Relaxed structures: In2AsSb

Biaxial strain was applied to In2AsSb in the (001) plane. Positive strain is tensile. The atoms and the rest of the lattice relaxed, so that the only stress is the imposed one.

In2AsSb (P-4m2), +1% biaxial strain in the (001) plane, relaxed in PBEsol (VASP):
{"group": "P-4m2", "cell": {"a": 4.51, "c": 6.22}, "sites": [["As", "1c", 0.5, 0.5, 0.5], ["In", "2g", 0, 0.5, 0.2668], ["Sb", "1a", 0, 0, 0]]}

In2AsSb (P-4m2), +2% biaxial strain in the (001) plane, relaxed in PBEsol (VASP):
{"group": "P-4m2", "cell": {"a": 4.555, "c": 6.149}, "sites": [["As", "1c", 0.5, 0.5, 0.5], ["In", "2g", 0, 0.5, 0.2669], ["Sb", "1a", 0, 0, 0]]}

In2AsSb (P-4m2), +3% biaxial strain in the (001) plane, relaxed in PBEsol (VASP):
{"group": "P-4m2", "cell": {"a": 4.599, "c": 6.077}, "sites": [["As", "1c", 0.5, 0.5, 0.5], ["In", "2g", 0, 0.5, 0.2671], ["Sb", "1a", 0, 0, 0]]}

In2AsSb (P-4m2), +3% biaxial strain in the (001) plane, other dimensions held, relaxed in PBEsol (VASP):
{"group": "P-4m2", "cell": {"a": 4.599, "c": 6.299}, "sites": [["As", "1c", 0.5, 0.5, 0.5], ["In", "2g", 0, 0.5, 0.2664], ["Sb", "1a", 0, 0, 0]]}
